Computed properties of Zr2SnTiTe8 (C2/m)

Zr2SnTiTe8 was built from Zr3TiTe8 (R-3m) by replacing 33.3% of the Zr by Sn in an ordered pattern.

We optimised the atoms and lattice with plane-wave r2SCAN+D3(BJ) in VASP, keeping the symmetry. We then ran the hybrid HSE06+D3(BJ) (VASP) on the result. For comparison we relaxed it with rev-vdW-DF2 (VASP).

Computing times, on virtual CPUs of a shared Intel Xeon server
Method | k-points | One run
r2SCAN+D3(BJ) (VASP) | 5×5×5 | not given
r2SCAN+D3(BJ) (GPAW) | 5×5×5 | 8.6 min on 8 CPUs
rev-vdW-DF2 (VASP) | 5×5×5 | not given
SCAN+rVV10 (VASP) | 5×5×5 | not given
HSE06+D3(BJ) (VASP) | 6×6×6 | not given
One run is the wall time to compute the 12-atom cell from scratch, at fixed geometry with those k-points, plus any analysis of its bands, orbitals and charges, which differs between methods. HSE06+D3(BJ) (VASP) takes its exact exchange from every second k-point along each axis.

HSE06+D3(BJ) tends to make a metal's bands too wide and its moments too large, so a GGA is often nearer to measurement. The density of states is a broadened average over interpolated bands, and can be 20% or more from the value at the Fermi level itself.

{"space_group": "C2/m (No. 12)", "abc_angstrom": [13.905, 8.035, 8.223], "angles": [90, 124.67, 90], "sites": [["Ti", "2d", 0, 0.5, 0.5], ["Sn", "2c", 0, 0, 0.5], ["Zr", "4f", 0.25, 0.25, 0.5], ["Te", "4i", 0.74, 0, 0.2382], ["Te", "8j", 0.4969, 0.2358, 0.2482], ["Te", "4i", 0.2522, 0, 0.2459]]}

Property | r2SCAN+D3(BJ) | HSE06+D3(BJ) | rev-vdW-DF2
Formation energy (eV/atom) | −0.723 | n/a | −0.596
Volume per atom (Å³) | 31.49 | n/a | 31.08
Density of states within 0.4 eV of E_F (states/eV per atom) | 0.36 | 0.25 | 0.49

It has no band gap in r2SCAN+D3(BJ). It has none in HSE06+D3(BJ) either.

Its r2SCAN+D3(BJ) energy of mixing from Zr3TiTe8 and Sn3TiTe8 in the R-3m structure is +23 meV/atom.